Relaxed structures: Sc4BiTe2Se

In Sc4BiTe2Se, one Bi atom in 4 was replaced by Sb or W. All runs used one cell of 32 atoms, in which the atoms and the lattice relaxed.

Sb substituting for Bi in Sc4BiTe2Se (P2/m), 1 in 4, relaxed in r2SCAN:
{"group": "C2/m", "cell": {"a": 14.243, "b": 16.382, "c": 8.242, "beta": 125.25}, "sites": [["Bi", "2b", 0, 0.5, 0], ["Bi", "4g", 0, 0.2504, 0], ["Sb", "2a", 0, 0, 0], ["Sc", "4i", 0.2456, 0, 0.2202], ["Sc", "4i", 0.2499, 0.5, 0.2214], ["Sc", "8j", 0.0143, 0.1228, 0.7697], ["Sc", "8j", 0.0156, 0.3747, 0.765], ["Sc", "8j", 0.2498, 0.2505, 0.7769], ["Se", "8j", 0.2496, 0.125, 0], ["Te", "2c", 0, 0, 0.5], ["Te", "2d", 0, 0.5, 0.5], ["Te", "4h", 0, 0.2481, 0.5], ["Te", "8j", 0.2494, 0.375, 0.4989]]}

Sb substituting for Bi in Sc4BiTe2Se (P2/m), 1 in 4, relaxed in PBEsol:
{"group": "C2/m", "cell": {"a": 14.075, "b": 16.136, "c": 8.149, "beta": 125.34}, "sites": [["Bi", "2b", 0, 0.5, 0], ["Bi", "4g", 0, 0.2506, 0], ["Sb", "2a", 0, 0, 0], ["Sc", "4i", 0.2466, 0, 0.272], ["Sc", "4i", 0.2492, 0, 0.7209], ["Sc", "8j", 0.0145, 0.1228, 0.2608], ["Sc", "8j", 0.0163, 0.3747, 0.2692], ["Sc", "8j", 0.249, 0.2505, 0.7216], ["Se", "8j", 0.2493, 0.1249, 0.499], ["Te", "2c", 0, 0, 0.5], ["Te", "2d", 0, 0.5, 0.5], ["Te", "4h", 0, 0.2478, 0.5], ["Te", "8j", 0.2492, 0.3749, 0.9999]]}

Sb substituting for Bi in Sc4BiTe2Se (P2/m), 1 in 4, relaxed in HSE06:
{"group": "C2/m", "cell": {"a": 14.175, "b": 16.3, "c": 8.216, "beta": 125.23}, "sites": [["Bi", "2b", 0, 0.5, 0], ["Bi", "4g", 0, 0.2507, 0], ["Sb", "2a", 0, 0, 0], ["Sc", "4i", 0.2457, 0, 0.2186], ["Sc", "4i", 0.2499, 0.5, 0.219], ["Sc", "8j", 0.0153, 0.1228, 0.7711], ["Sc", "8j", 0.0167, 0.3748, 0.7656], ["Sc", "8j", 0.2496, 0.251, 0.7785], ["Se", "8j", 0.2495, 0.1251, 0.9996], ["Te", "2c", 0, 0, 0.5], ["Te", "2d", 0, 0.5, 0.5], ["Te", "4h", 0, 0.2478, 0.5], ["Te", "8j", 0.2494, 0.375, 0.4986]]}

W substituting for Bi in Sc4BiTe2Se (P2/m), 1 in 4, relaxed in r2SCAN:
{"group": "C2/m", "cell": {"a": 14.235, "b": 16.407, "c": 8.251, "beta": 125.16}, "sites": [["Bi", "2b", 0, 0.5, 0], ["Bi", "4g", 0, 0.2502, 0], ["Sc", "4i", 0.2282, 0, 0.2138], ["Sc", "4i", 0.2475, 0.5, 0.2238], ["Sc", "8j", 0.0082, 0.3737, 0.7565], ["Sc", "8j", 0.0087, 0.109, 0.7901], ["Sc", "8j", 0.2497, 0.2484, 0.2281], ["Se", "8j", 0.2473, 0.3739, 0.9975], ["Te", "2c", 0, 0, 0.5], ["Te", "2d", 0, 0.5, 0.5], ["Te", "4h", 0, 0.2439, 0.5], ["Te", "8j", 0.2484, 0.3741, 0.4936], ["W", "2a", 0, 0, 0]]}

W substituting for Bi in Sc4BiTe2Se (P2/m), 1 in 4, relaxed in PBEsol:
{"group": "C2/m", "cell": {"a": 14.058, "b": 16.155, "c": 8.143, "beta": 125.36}, "sites": [["Bi", "2b", 0, 0.5, 0], ["Bi", "4g", 0, 0.2509, 0], ["Sc", "4i", 0.2286, 0, 0.2131], ["Sc", "4i", 0.2489, 0.5, 0.2246], ["Sc", "8j", 0.0094, 0.1112, 0.7868], ["Sc", "8j", 0.0106, 0.3734, 0.7556], ["Sc", "8j", 0.2492, 0.2523, 0.7724], ["Se", "8j", 0.2488, 0.3746, 0.9992], ["Te", "2c", 0, 0, 0.5], ["Te", "2d", 0, 0.5, 0.5], ["Te", "4h", 0, 0.2416, 0.5], ["Te", "8j", 0.2483, 0.3742, 0.4938], ["W", "2a", 0, 0, 0]]}

W substituting for Bi in Sc4BiTe2Se (P2/m), 1 in 4, relaxed in HSE06:
{"group": "C2/m", "cell": {"a": 14.174, "b": 16.348, "c": 8.226, "beta": 125.0}, "sites": [["Bi", "2b", 0, 0.5, 0], ["Bi", "4g", 0, 0.2501, 0], ["Sc", "4i", 0.2322, 0, 0.2164], ["Sc", "4i", 0.2467, 0.5, 0.2218], ["Sc", "8j", 0.0071, 0.3738, 0.7555], ["Sc", "8j", 0.0086, 0.1079, 0.7925], ["Sc", "8j", 0.2492, 0.248, 0.2264], ["Se", "8j", 0.2464, 0.3735, 0.9974], ["Te", "2c", 0, 0, 0.5], ["Te", "2d", 0, 0.5, 0.5], ["Te", "4h", 0, 0.2438, 0.5], ["Te", "8j", 0.2486, 0.3737, 0.4922], ["W", "2a", 0, 0, 0]]}
